Relaxed structures: GeSi9

In GeSi9, one Si atom in 36 (site 5 of 9) was replaced by Ga or As. All runs used one cell of 40 atoms, in which the atoms and the lattice relaxed.

Ga substituting for Si (site 5 of 9) in GeSi9 (R3m), 1 in 36, spin-polarized, relaxed in r2SCAN (VASP):
{"group": "R3m", "cell": {"a": 7.725, "c": 47.423}, "sites": [["Ga", "3a", 0, 0, 0.5004], ["Ge", "3a", 0, 0, 0.3009], ["Ge", "9b", 0.1669, 0.3338, 0.6332], ["Si", "3a", 0, 0, 0.1004], ["Si", "3a", 0, 0, 0.1501], ["Si", "3a", 0, 0, 0.3513], ["Si", "3a", 0, 0, 0.5505], ["Si", "3a", 0, 0, 0.6999], ["Si", "3a", 0, 0, 0.7493], ["Si", "3a", 0, 0, 0.8993], ["Si", "3a", 0, 0, 0.9488], ["Si", "9b", 0.0002, 0.5001, 0.8999], ["Si", "9b", 0.0003, 0.5001, 0.7504], ["Si", "9b", 0.0007, 0.5004, 0.7007], ["Si", "9b", 0.0014, 0.5007, 0.4997], ["Si", "9b", 0.0021, 0.5011, 0.9494], ["Si", "9b", 0.1669, 0.3338, 0.8829], ["Si", "9b", 0.1671, 0.3342, 0.6839], ["Si", "9b", 0.1679, 0.3358, 0.4334], ["Si", "9b", 0.1682, 0.3363, 0.4828]]}

Ga substituting for Si (site 5 of 9) in GeSi9 (R3m), 1 in 36, spin-polarized, relaxed in PBEsol (VASP):
{"group": "R3m", "cell": {"a": 7.718, "c": 47.381}, "sites": [["Ga", "3a", 0, 0, 0.4996], ["Ge", "3a", 0, 0, 0.699], ["Ge", "9b", 0.0005, 0.5003, 0.7001], ["Si", "3a", 0, 0, 0.0513], ["Si", "3a", 0, 0, 0.1008], ["Si", "3a", 0, 0, 0.2507], ["Si", "3a", 0, 0, 0.3002], ["Si", "3a", 0, 0, 0.4495], ["Si", "3a", 0, 0, 0.6486], ["Si", "3a", 0, 0, 0.8499], ["Si", "3a", 0, 0, 0.8995], ["Si", "9b", 0.0006, 0.5003, 0.4505], ["Si", "9b", 0.001, 0.5005, 0.6494], ["Si", "9b", 0.002, 0.501, 0.8505], ["Si", "9b", 0.0027, 0.5013, 0.8999], ["Si", "9b", 0.1668, 0.3335, 0.4335], ["Si", "9b", 0.1668, 0.3335, 0.5828], ["Si", "9b", 0.1671, 0.3342, 0.6325], ["Si", "9b", 0.1676, 0.3352, 0.8337], ["Si", "9b", 0.1678, 0.3357, 0.384]]}

As substituting for Si (site 5 of 9) in GeSi9 (R3m), 1 in 36, relaxed in r2SCAN (VASP):
{"group": "R3m", "cell": {"a": 7.737, "c": 47.134}, "sites": [["As", "3a", 0, 0, 0.5005], ["Ge", "3a", 0, 0, 0.7003], ["Ge", "9b", 0.0002, 0.5001, 0.7], ["Si", "3a", 0, 0, 0.0507], ["Si", "3a", 0, 0, 0.1004], ["Si", "3a", 0, 0, 0.2494], ["Si", "3a", 0, 0, 0.2995], ["Si", "3a", 0, 0, 0.4492], ["Si", "3a", 0, 0, 0.6493], ["Si", "3a", 0, 0, 0.8501], ["Si", "3a", 0, 0, 0.9], ["Si", "9b", 0.0003, 0.5001, 0.2996], ["Si", "9b", 0.0009, 0.5005, 0.0508], ["Si", "9b", 0.0025, 0.5013, 0.4999], ["Si", "9b", 0.0119, 0.5059, 0.8504], ["Si", "9b", 0.1667, 0.3334, 0.9824], ["Si", "9b", 0.1668, 0.3337, 0.5829], ["Si", "9b", 0.1669, 0.3338, 0.2335], ["Si", "9b", 0.167, 0.3339, 0.7834], ["Si", "9b", 0.1673, 0.3346, 0.434]]}

As substituting for Si (site 5 of 9) in GeSi9 (R3m), 1 in 36, relaxed in PBEsol (VASP):
{"group": "R3m", "cell": {"a": 7.734, "c": 47.045}, "sites": [["As", "3a", 0, 0, 0.9994], ["Ge", "3a", 0, 0, 0.7997], ["Ge", "9b", 0.1667, 0.3335, 0.1334], ["Si", "3a", 0, 0, 0.0508], ["Si", "3a", 0, 0, 0.2005], ["Si", "3a", 0, 0, 0.2507], ["Si", "3a", 0, 0, 0.3996], ["Si", "3a", 0, 0, 0.4494], ["Si", "3a", 0, 0, 0.5999], ["Si", "3a", 0, 0, 0.6498], ["Si", "3a", 0, 0, 0.8507], ["Si", "9b", 0.0002, 0.5001, 0.851], ["Si", "9b", 0.0005, 0.5003, 0.2504], ["Si", "9b", 0.0007, 0.5003, 0.5998], ["Si", "9b", 0.0008, 0.5004, 0.05], ["Si", "9b", 0.0013, 0.5007, 0.3993], ["Si", "9b", 0.1668, 0.3337, 0.5337], ["Si", "9b", 0.1672, 0.3343, 0.7826], ["Si", "9b", 0.1682, 0.3364, 0.3335], ["Si", "9b", 0.1725, 0.3451, 0.9829]]}
